Relaxed structures from a DFT study of interstitial H in Ga2O3 (R-3c)

They can include metastable forms and reference structures, such as a clean host or a free molecule. Learned potentials proposed many of the starting structures, and made any amorphous part.

A periodic cell (Ga32HO48, charge +1), relaxed in HSE06:
81
Lattice="-4.9855 -8.6352 0 -9.971 0 0 -4.9855 -2.8784 -8.9624" pbc="T T T"
Ga -9.988 -8.627 -8.655
Ga -12.456 -4.311 -8.695
Ga -7.514 -4.335 -8.684
Ga -14.962 -8.622 -8.649
O -16.707 -8.737 -7.851
O -11.703 -2.735 -7.853
O -6.821 -2.741 -7.866
O -14.001 -10.06 -7.833
O -9.008 -10.075 -7.82
O -11.722 -8.762 -7.824
O -9.22 -7.06 -7.836
O -14.209 -7.03 -7.826
O -11.495 -5.746 -7.836
O -6.484 -5.725 -7.829
O -9.231 -4.447 -7.837
O -14.146 -4.343 -7.723
Ga -5.15 -2.803 -7.101
Ga -12.465 -7.181 -7.007
Ga -7.482 -7.165 -7.009
Ga -9.975 -2.883 -7.01
Ga -17.403 -10.011 -6.476
Ga -12.512 -10.047 -6.414
Ga -9.977 -5.762 -6.419
Ga -14.955 -5.746 -6.392
H -13.322 -3.596 -6.438
O -13.285 -2.975 -5.662
O -15.715 -10.202 -5.597
O -10.725 -10.236 -5.615
O -13.24 -8.496 -5.588
O -8.235 -8.519 -5.604
O -15.943 -7.188 -5.592
O -10.956 -7.205 -5.592
O -13.213 -5.878 -5.569
O -8.237 -5.893 -5.598
O -10.717 -4.208 -5.572
O -5.742 -4.156 -5.595
O -8.465 -2.876 -5.592
Ga -14.974 -8.632 -4.762
Ga -9.967 -8.649 -4.788
Ga -7.5 -4.327 -4.77
Ga -12.377 -4.405 -4.631
Ga -12.474 -7.231 -4.175
Ga -7.482 -7.2 -4.174
Ga -9.964 -2.876 -4.176
Ga -5.051 -2.92 -4.146
O -11.479 -8.662 -3.368
O -6.507 -8.644 -3.352
O -9.218 -7.343 -3.358
O -6.728 -5.626 -3.356
O -4.004 -4.318 -3.351
O -4.223 -1.363 -3.418
O -9.227 -1.308 -3.352
O -14.208 -7.328 -3.344
O -11.715 -5.672 -3.304
O -9.001 -4.326 -3.344
O -11.694 -3.026 -3.325
O -6.762 -3.014 -3.342
Ga -9.962 -5.774 -2.518
Ga -4.997 -5.764 -2.525
Ga -7.5 -1.436 -2.535
Ga -2.506 -1.448 -2.544
Ga -9.986 -8.642 -1.951
Ga -14.972 -8.636 -1.935
Ga -12.472 -4.323 -1.877
Ga -7.492 -4.315 -1.93
O -13.226 -8.765 -1.119
O -8.253 -8.779 -1.143
O -10.729 -7.076 -1.117
O -5.759 -7.075 -1.102
O -13.464 -5.761 -1.102
O -8.471 -5.752 -1.108
O -10.734 -4.457 -1.095
O -5.753 -4.45 -1.115
O -3.265 -2.752 -1.11
O -8.257 -2.742 -1.092
O -10.949 -1.439 -1.089
O -5.974 -1.449 -1.132
Ga -12.465 -7.198 -0.316
Ga -7.508 -7.198 -0.308
Ga -9.989 -2.891 -0.288
Ga -5.006 -2.884 -0.284

A periodic cell (Ga32HO48, charge -1), relaxed in HSE06:
81
Lattice="-4.9855 -8.6352 0 -9.971 0 0 -4.9855 -2.8784 -8.9624" pbc="T T T"
Ga -14.951 -8.612 -8.675
Ga -9.958 -8.617 -8.674
Ga -7.473 -4.302 -8.674
Ga -12.459 -4.299 -8.414
O -11.407 -5.867 -7.886
O -14.342 -4.422 -7.888
O -11.624 -2.603 -7.884
O -8.983 -10.051 -7.845
O -13.962 -10.044 -7.836
O -11.692 -8.755 -7.836
O -16.68 -8.712 -7.848
O -9.182 -7.065 -7.847
O -14.198 -7.049 -7.844
O -6.52 -5.751 -7.849
O -9.202 -4.428 -7.844
O -6.729 -2.729 -7.836
Ga -12.469 -7.207 -6.995
Ga -7.471 -7.177 -7.016
Ga -9.932 -2.855 -6.994
Ga -4.997 -2.833 -6.995
H -12.46 -4.298 -6.719
Ga -12.456 -10.056 -6.415
Ga -17.429 -10.026 -6.437
Ga -9.945 -5.763 -6.438
Ga -14.98 -5.744 -6.439
O -15.701 -10.184 -5.587
O -10.745 -10.168 -5.583
O -13.217 -8.521 -5.584
O -8.236 -8.478 -5.597
O -15.934 -7.19 -5.595
O -10.944 -7.182 -5.588
O -8.214 -5.869 -5.597
O -5.739 -4.17 -5.59
O -8.422 -2.848 -5.583
O -13.287 -5.994 -5.548
O -10.575 -4.175 -5.545
O -13.505 -2.731 -5.546
Ga -12.456 -4.3 -5.019
Ga -14.946 -8.62 -4.757
Ga -9.968 -8.617 -4.757
Ga -7.468 -4.296 -4.758
Ga -12.461 -7.182 -4.154
Ga -7.469 -7.177 -4.188
Ga -9.957 -2.861 -4.154
Ga -4.978 -2.852 -4.155
O -6.496 -8.614 -3.36
O -9.2 -7.3 -3.361
O -11.685 -5.601 -3.397
O -6.713 -5.614 -3.361
O -4 -4.315 -3.4
O -11.709 -2.975 -3.394
O -11.489 -8.616 -3.325
O -14.2 -7.327 -3.33
O -8.957 -4.295 -3.332
O -6.706 -2.976 -3.325
O -9.201 -1.3 -3.323
O -4.237 -1.27 -3.331
Ga -9.967 -5.736 -2.549
Ga -4.973 -5.735 -2.549
Ga -2.484 -1.425 -2.547
Ga -7.47 -1.42 -2.431
Ga -12.455 -4.298 -2.04
Ga -14.943 -8.619 -1.921
Ga -9.967 -8.62 -1.922
Ga -7.469 -4.295 -1.923
O -13.225 -8.754 -1.071
O -8.228 -8.741 -1.109
O -5.739 -7.055 -1.109
O -10.711 -7.027 -1.14
O -13.423 -5.737 -1.146
O -8.444 -5.741 -1.11
O -10.724 -4.419 -1.146
O -5.717 -4.449 -1.14
O -8.215 -2.744 -1.074
O -3.249 -2.744 -1.145
O -10.969 -1.424 -1.138
O -5.955 -1.405 -1.072
Ga -12.45 -7.172 -0.315
Ga -7.47 -7.177 -0.282
Ga -9.97 -2.857 -0.317
Ga -4.977 -2.867 -0.316

A periodic cell (Ga32HO48, net moment 1 μB), relaxed in HSE06:
81
Lattice="-4.9855 -8.6352 0 -9.971 0 0 -4.9855 -2.8784 -8.9624" pbc="T T T"
Ga -9.988 -8.626 -8.654
Ga -12.458 -4.31 -8.693
Ga -7.515 -4.337 -8.686
Ga -14.961 -8.622 -8.648
O -11.701 -2.734 -7.854
O -6.822 -2.74 -7.871
O -14.002 -10.061 -7.835
O -9.008 -10.072 -7.822
O -11.723 -8.761 -7.825
O -16.705 -8.736 -7.848
O -9.221 -7.059 -7.835
O -14.21 -7.029 -7.825
O -11.495 -5.746 -7.838
O -6.486 -5.726 -7.832
O -9.23 -4.446 -7.835
O -14.148 -4.341 -7.723
Ga -5.152 -2.8 -7.106
Ga -12.465 -7.18 -7.009
Ga -7.481 -7.163 -7.01
Ga -9.976 -2.884 -7.012
Ga -17.399 -10.008 -6.478
Ga -12.516 -10.046 -6.412
Ga -9.977 -5.764 -6.418
Ga -14.953 -5.743 -6.389
H -13.315 -3.581 -6.431
O -13.269 -2.974 -5.657
O -15.711 -10.2 -5.598
O -10.727 -10.237 -5.618
O -13.241 -8.497 -5.587
O -8.234 -8.52 -5.604
O -15.942 -7.187 -5.59
O -10.954 -7.206 -5.59
O -13.21 -5.878 -5.568
O -8.237 -5.894 -5.598
O -10.715 -4.211 -5.571
O -5.745 -4.156 -5.593
O -8.466 -2.875 -5.59
Ga -9.967 -8.653 -4.791
Ga -14.975 -8.632 -4.761
Ga -7.501 -4.329 -4.771
Ga -12.373 -4.409 -4.626
Ga -12.474 -7.234 -4.174
Ga -7.482 -7.2 -4.173
Ga -9.965 -2.877 -4.174
Ga -5.054 -2.922 -4.143
O -11.48 -8.664 -3.369
O -6.509 -8.645 -3.355
O -9.218 -7.346 -3.358
O -6.73 -5.627 -3.354
O -4.006 -4.32 -3.354
O -4.226 -1.364 -3.417
O -9.228 -1.309 -3.351
O -14.207 -7.329 -3.342
O -11.713 -5.672 -3.307
O -9.003 -4.327 -3.345
O -11.693 -3.026 -3.325
O -6.762 -3.014 -3.339
Ga -9.96 -5.776 -2.52
Ga -4.997 -5.765 -2.527
Ga -7.501 -1.436 -2.534
Ga -2.508 -1.449 -2.548
Ga -14.974 -8.637 -1.934
Ga -9.987 -8.641 -1.948
Ga -12.473 -4.322 -1.874
Ga -7.493 -4.315 -1.928
O -13.227 -8.765 -1.12
O -8.253 -8.779 -1.145
O -10.73 -7.074 -1.119
O -5.759 -7.075 -1.103
O -13.462 -5.76 -1.101
O -8.471 -5.752 -1.108
O -10.734 -4.459 -1.097
O -5.752 -4.45 -1.116
O -3.267 -2.752 -1.11
O -8.258 -2.743 -1.091
O -10.949 -1.439 -1.089
O -5.972 -1.448 -1.129
Ga -12.465 -7.199 -0.319
Ga -7.508 -7.198 -0.311
Ga -9.99 -2.893 -0.291
Ga -5.006 -2.883 -0.284

A periodic cell (Ga32HO48, net moment 1 μB), relaxed in HSE06:
81
Lattice="-4.9855 -8.6352 0 -9.971 0 0 -4.9855 -2.8784 -8.9624" pbc="T T T"
Ga -14.947 -8.616 -8.662
Ga -9.964 -8.617 -8.661
Ga -12.456 -4.298 -8.673
Ga -7.471 -4.297 -8.661
O -11.464 -5.775 -7.863
O -14.23 -4.418 -7.865
O -11.674 -2.699 -7.862
O -13.968 -10.052 -7.835
O -8.981 -10.056 -7.837
O -16.682 -8.736 -7.839
O -11.696 -8.747 -7.836
O -9.202 -7.052 -7.838
O -14.193 -7.044 -7.836
O -6.498 -5.74 -7.839
O -9.208 -4.427 -7.838
O -6.718 -2.729 -7.835
Ga -12.46 -7.187 -7.006
Ga -7.471 -7.177 -7.014
Ga -9.952 -2.858 -7.006
Ga -4.985 -2.851 -7.006
H -12.46 -4.299 -6.716
Ga -12.456 -10.056 -6.419
Ga -17.437 -10.045 -6.426
Ga -14.96 -5.739 -6.427
Ga -9.956 -5.747 -6.425
O -15.704 -10.189 -5.596
O -10.724 -10.181 -5.595
O -13.216 -8.497 -5.595
O -8.23 -8.486 -5.598
O -15.93 -7.181 -5.597
O -10.944 -7.177 -5.595
O -13.238 -5.898 -5.571
O -8.222 -5.868 -5.597
O -10.682 -4.18 -5.569
O -5.734 -4.17 -5.595
O -8.443 -2.858 -5.593
O -13.448 -2.823 -5.569
Ga -14.95 -8.617 -4.771
Ga -9.962 -8.616 -4.77
Ga -12.455 -4.299 -4.759
Ga -7.47 -4.3 -4.77
Ga -12.458 -7.182 -4.172
Ga -7.47 -7.177 -4.183
Ga -9.957 -2.859 -4.171
Ga -4.98 -2.854 -4.17
O -11.477 -8.615 -3.353
O -6.493 -8.616 -3.359
O -9.205 -7.301 -3.359
O -11.701 -5.61 -3.352
O -6.712 -5.61 -3.358
O -3.999 -4.297 -3.352
O -11.696 -2.987 -3.353
O -6.711 -2.986 -3.353
O -9.207 -1.292 -3.352
O -14.193 -7.31 -3.347
O -8.978 -4.298 -3.347
O -4.225 -1.286 -3.346
Ga -9.961 -5.738 -2.533
Ga -4.978 -5.74 -2.533
Ga -7.47 -1.42 -2.53
Ga -2.486 -1.419 -2.533
Ga -14.951 -8.617 -1.937
Ga -9.962 -8.615 -1.937
Ga -12.456 -4.299 -1.94
Ga -7.469 -4.301 -1.938
O -13.211 -8.745 -1.118
O -8.228 -8.745 -1.111
O -5.737 -7.053 -1.112
O -10.719 -7.045 -1.123
O -13.434 -5.739 -1.117
O -8.447 -5.737 -1.111
O -10.719 -4.428 -1.117
O -5.73 -4.434 -1.123
O -8.23 -2.732 -1.118
O -3.244 -2.734 -1.117
O -10.949 -1.422 -1.123
O -5.956 -1.423 -1.117
Ga -12.453 -7.173 -0.299
Ga -7.471 -7.178 -0.287
Ga -9.97 -2.86 -0.299
Ga -4.975 -2.865 -0.299

A periodic cell (Ga32HO48, charge +1), relaxed in DD-RSH-CAM:
81
Lattice="-4.9855 -8.6352 0 -9.971 0 0 -4.9855 -2.8784 -8.9624" pbc="T T T"
Ga -14.961 -8.622 -8.655
Ga -9.987 -8.625 -8.66
Ga -12.459 -4.31 -8.697
Ga -7.515 -4.335 -8.691
O -11.704 -2.734 -7.852
O -6.815 -2.74 -7.872
O -13.999 -10.059 -7.835
O -9.01 -10.071 -7.82
O -11.722 -8.762 -7.825
O -16.704 -8.737 -7.847
O -9.219 -7.058 -7.836
O -14.207 -7.028 -7.827
O -11.494 -5.745 -7.836
O -6.484 -5.725 -7.831
O -9.23 -4.446 -7.837
O -14.152 -4.342 -7.725
Ga -5.148 -2.801 -7.099
Ga -12.464 -7.181 -7.004
Ga -7.481 -7.163 -7.004
Ga -9.974 -2.883 -7.008
Ga -17.397 -10.004 -6.484
Ga -12.516 -10.047 -6.42
Ga -9.976 -5.763 -6.422
Ga -14.954 -5.744 -6.396
H -13.307 -3.574 -6.423
O -13.273 -2.973 -5.661
O -15.712 -10.2 -5.599
O -10.725 -10.239 -5.62
O -13.238 -8.498 -5.587
O -8.233 -8.519 -5.603
O -15.942 -7.188 -5.591
O -10.955 -7.208 -5.593
O -13.211 -5.88 -5.57
O -8.236 -5.893 -5.598
O -10.714 -4.209 -5.571
O -5.741 -4.157 -5.586
O -8.466 -2.876 -5.593
Ga -9.967 -8.653 -4.784
Ga -14.973 -8.632 -4.757
Ga -7.502 -4.328 -4.764
Ga -12.375 -4.408 -4.625
Ga -12.473 -7.234 -4.18
Ga -7.482 -7.199 -4.178
Ga -9.964 -2.877 -4.179
Ga -5.061 -2.922 -4.14
O -11.48 -8.663 -3.366
O -6.507 -8.645 -3.355
O -9.217 -7.346 -3.358
O -6.728 -5.627 -3.355
O -4.007 -4.319 -3.353
O -4.226 -1.366 -3.418
O -9.226 -1.31 -3.351
O -14.207 -7.33 -3.344
O -11.711 -5.67 -3.312
O -9.001 -4.327 -3.344
O -11.696 -3.026 -3.329
O -6.765 -3.014 -3.337
Ga -9.962 -5.777 -2.515
Ga -4.997 -5.765 -2.521
Ga -7.501 -1.436 -2.527
Ga -2.508 -1.449 -2.542
Ga -9.989 -8.639 -1.952
Ga -14.974 -8.638 -1.94
Ga -12.475 -4.323 -1.882
Ga -7.494 -4.316 -1.932
O -13.23 -8.766 -1.117
O -8.256 -8.78 -1.145
O -10.734 -7.073 -1.119
O -5.758 -7.075 -1.104
O -13.461 -5.761 -1.102
O -8.473 -5.755 -1.109
O -10.739 -4.46 -1.095
O -5.754 -4.45 -1.114
O -3.265 -2.753 -1.109
O -8.259 -2.742 -1.088
O -10.951 -1.442 -1.091
O -5.975 -1.447 -1.128
Ga -12.467 -7.2 -0.314
Ga -7.507 -7.199 -0.306
Ga -9.993 -2.896 -0.289
Ga -5.006 -2.882 -0.279

A periodic cell (Ga32HO48, net moment 1 μB), relaxed in DD-RSH-CAM:
81
Lattice="-4.9855 -8.6352 0 -9.971 0 0 -4.9855 -2.8784 -8.9624" pbc="T T T"
Ga -14.946 -8.616 -8.663
Ga -9.963 -8.617 -8.663
Ga -12.455 -4.298 -8.683
Ga -7.47 -4.297 -8.663
O -11.464 -5.771 -7.861
O -14.226 -4.42 -7.863
O -11.677 -2.7 -7.861
O -13.966 -10.052 -7.835
O -8.98 -10.057 -7.836
O -16.683 -8.738 -7.839
O -11.697 -8.749 -7.836
O -14.194 -7.042 -7.836
O -9.203 -7.049 -7.837
O -6.496 -5.74 -7.838
O -9.208 -4.428 -7.838
O -6.719 -2.727 -7.835
Ga -12.459 -7.187 -7.005
Ga -7.471 -7.177 -7.012
Ga -9.952 -2.858 -7.005
Ga -4.985 -2.852 -7.005
H -12.46 -4.299 -6.716
Ga -12.456 -10.056 -6.42
Ga -17.438 -10.045 -6.426
Ga -14.959 -5.739 -6.427
Ga -9.956 -5.746 -6.426
O -15.703 -10.191 -5.596
O -10.723 -10.184 -5.596
O -13.215 -8.495 -5.595
O -8.23 -8.484 -5.598
O -15.932 -7.18 -5.597
O -10.946 -7.176 -5.595
O -13.234 -5.897 -5.572
O -8.221 -5.871 -5.598
O -10.686 -4.177 -5.57
O -5.733 -4.169 -5.594
O -8.445 -2.857 -5.594
O -13.448 -2.827 -5.571
Ga -14.951 -8.617 -4.77
Ga -9.963 -8.616 -4.769
Ga -7.471 -4.301 -4.769
Ga -12.456 -4.299 -4.748
Ga -12.458 -7.181 -4.174
Ga -7.469 -7.177 -4.185
Ga -9.957 -2.86 -4.174
Ga -4.978 -2.854 -4.173
O -11.476 -8.614 -3.354
O -6.492 -8.617 -3.359
O -9.205 -7.302 -3.361
O -6.713 -5.608 -3.358
O -11.695 -2.988 -3.35
O -6.711 -2.988 -3.355
O -9.209 -1.29 -3.353
O -14.194 -7.311 -3.348
O -11.702 -5.609 -3.349
O -8.976 -4.299 -3.348
O -3.998 -4.296 -3.349
O -4.225 -1.283 -3.347
Ga -9.96 -5.739 -2.53
Ga -4.979 -5.741 -2.53
Ga -7.47 -1.421 -2.531
Ga -2.486 -1.419 -2.53
Ga -14.952 -8.616 -1.94
Ga -9.962 -8.614 -1.94
Ga -12.456 -4.299 -1.939
Ga -7.469 -4.301 -1.94
O -13.21 -8.746 -1.121
O -8.228 -8.747 -1.111
O -5.736 -7.052 -1.111
O -10.718 -7.044 -1.122
O -13.436 -5.74 -1.116
O -8.448 -5.737 -1.11
O -10.718 -4.429 -1.116
O -5.73 -4.437 -1.122
O -8.231 -2.731 -1.121
O -3.245 -2.732 -1.116
O -10.951 -1.421 -1.122
O -5.957 -1.423 -1.12
Ga -12.453 -7.174 -0.296
Ga -7.471 -7.178 -0.286
Ga -9.969 -2.859 -0.297
Ga -4.977 -2.865 -0.296

A periodic cell (Ga32HO48, charge -1), relaxed in DD-RSH-CAM:
81
Lattice="-4.9855 -8.6352 0 -9.971 0 0 -4.9855 -2.8784 -8.9624" pbc="T T T"
Ga -14.951 -8.612 -8.677
Ga -9.958 -8.617 -8.677
Ga -7.473 -4.302 -8.676
Ga -12.458 -4.298 -8.41
O -11.404 -5.864 -7.886
O -14.34 -4.425 -7.888
O -11.627 -2.601 -7.884
O -8.984 -10.05 -7.844
O -13.962 -10.044 -7.835
O -11.692 -8.755 -7.835
O -16.68 -8.712 -7.846
O -9.183 -7.065 -7.846
O -14.196 -7.05 -7.843
O -6.52 -5.751 -7.847
O -9.202 -4.426 -7.843
O -6.728 -2.728 -7.834
Ga -12.465 -7.206 -6.991
Ga -7.471 -7.177 -7.016
Ga -9.934 -2.853 -6.991
Ga -4.998 -2.837 -6.992
H -12.458 -4.299 -6.718
Ga -12.456 -10.057 -6.416
Ga -17.432 -10.027 -6.441
Ga -9.944 -5.761 -6.441
Ga -14.979 -5.745 -6.443
O -15.701 -10.183 -5.588
O -10.744 -10.168 -5.586
O -13.217 -8.521 -5.586
O -8.234 -8.479 -5.598
O -15.935 -7.189 -5.596
O -10.942 -7.182 -5.588
O -8.214 -5.87 -5.598
O -5.74 -4.171 -5.59
O -8.423 -2.848 -5.585
O -13.284 -5.995 -5.548
O -10.576 -4.173 -5.545
O -13.507 -2.734 -5.546
Ga -12.456 -4.301 -5.023
Ga -14.946 -8.621 -4.755
Ga -9.967 -8.616 -4.756
Ga -7.468 -4.296 -4.756
Ga -12.463 -7.18 -4.159
Ga -7.47 -7.177 -4.194
Ga -9.957 -2.864 -4.159
Ga -4.976 -2.851 -4.16
O -6.497 -8.614 -3.362
O -9.2 -7.299 -3.361
O -11.688 -5.603 -3.389
O -6.712 -5.614 -3.362
O -4 -4.311 -3.392
O -11.706 -2.976 -3.386
O -11.486 -8.614 -3.327
O -14.202 -7.325 -3.333
O -8.958 -4.298 -3.335
O -6.705 -2.978 -3.326
O -9.204 -1.299 -3.325
O -4.234 -1.268 -3.334
Ga -9.968 -5.737 -2.543
Ga -4.974 -5.733 -2.543
Ga -2.482 -1.424 -2.542
Ga -7.47 -1.421 -2.43
Ga -12.456 -4.298 -2.04
Ga -14.943 -8.617 -1.927
Ga -9.967 -8.621 -1.927
Ga -7.472 -4.295 -1.928
O -13.223 -8.751 -1.079
O -8.229 -8.741 -1.109
O -5.74 -7.056 -1.109
O -10.709 -7.029 -1.137
O -13.425 -5.74 -1.143
O -8.444 -5.741 -1.109
O -5.721 -4.451 -1.137
O -10.722 -4.42 -1.144
O -8.219 -2.743 -1.082
O -3.251 -2.741 -1.144
O -10.969 -1.421 -1.136
O -5.954 -1.409 -1.08
Ga -12.448 -7.173 -0.311
Ga -7.471 -7.178 -0.277
Ga -9.97 -2.855 -0.312
Ga -4.979 -2.869 -0.311

A periodic cell (Ga32HO48, net moment 1 μB), relaxed in DD-RSH-CAM:
81
Lattice="-4.9855 -8.6352 0 -9.971 0 0 -4.9855 -2.8784 -8.9624" pbc="T T T"
Ga -14.962 -8.623 -8.654
Ga -9.989 -8.625 -8.66
Ga -12.46 -4.31 -8.695
Ga -7.515 -4.336 -8.691
O -11.701 -2.733 -7.854
O -6.817 -2.74 -7.873
O -14.001 -10.062 -7.836
O -9.009 -10.069 -7.823
O -11.724 -8.759 -7.825
O -16.704 -8.736 -7.846
O -9.22 -7.059 -7.836
O -14.209 -7.03 -7.826
O -11.494 -5.746 -7.838
O -6.486 -5.726 -7.833
O -9.229 -4.445 -7.835
O -14.15 -4.339 -7.722
Ga -5.15 -2.798 -7.1
Ga -12.465 -7.179 -7.003
Ga -7.482 -7.162 -7.005
Ga -9.976 -2.883 -7.007
Ga -17.395 -10.006 -6.486
Ga -12.516 -10.047 -6.419
Ga -9.977 -5.765 -6.423
Ga -14.953 -5.742 -6.395
H -13.31 -3.571 -6.42
O -13.265 -2.975 -5.659
O -15.71 -10.198 -5.599
O -10.727 -10.238 -5.619
O -13.24 -8.499 -5.587
O -8.232 -8.522 -5.605
O -15.941 -7.186 -5.59
O -10.954 -7.208 -5.59
O -13.209 -5.879 -5.567
O -8.237 -5.893 -5.598
O -10.713 -4.213 -5.571
O -5.745 -4.157 -5.589
O -8.466 -2.875 -5.59
Ga -9.966 -8.654 -4.785
Ga -14.974 -8.631 -4.756
Ga -7.502 -4.329 -4.764
Ga -12.372 -4.41 -4.624
Ga -12.474 -7.234 -4.179
Ga -7.483 -7.2 -4.179
Ga -9.966 -2.877 -4.18
Ga -5.06 -2.923 -4.142
O -11.481 -8.663 -3.367
O -6.509 -8.645 -3.356
O -9.218 -7.346 -3.357
O -6.731 -5.628 -3.354
O -4.007 -4.321 -3.355
O -4.229 -1.366 -3.415
O -9.228 -1.311 -3.352
O -14.207 -7.33 -3.342
O -11.712 -5.669 -3.312
O -9.003 -4.326 -3.345
O -11.696 -3.026 -3.329
O -6.764 -3.013 -3.336
Ga -9.962 -5.776 -2.517
Ga -4.998 -5.765 -2.522
Ga -7.502 -1.436 -2.527
Ga -2.51 -1.449 -2.543
Ga -9.988 -8.641 -1.951
Ga -14.973 -8.639 -1.94
Ga -12.473 -4.322 -1.882
Ga -7.493 -4.317 -1.933
O -13.228 -8.765 -1.119
O -8.254 -8.779 -1.144
O -10.732 -7.073 -1.121
O -5.758 -7.076 -1.105
O -13.461 -5.76 -1.102
O -8.472 -5.754 -1.109
O -10.736 -4.46 -1.097
O -5.752 -4.449 -1.115
O -3.265 -2.753 -1.11
O -8.258 -2.744 -1.089
O -10.95 -1.441 -1.091
O -5.974 -1.447 -1.125
Ga -12.466 -7.2 -0.314
Ga -7.506 -7.198 -0.306
Ga -9.992 -2.896 -0.289
Ga -5.005 -2.883 -0.278
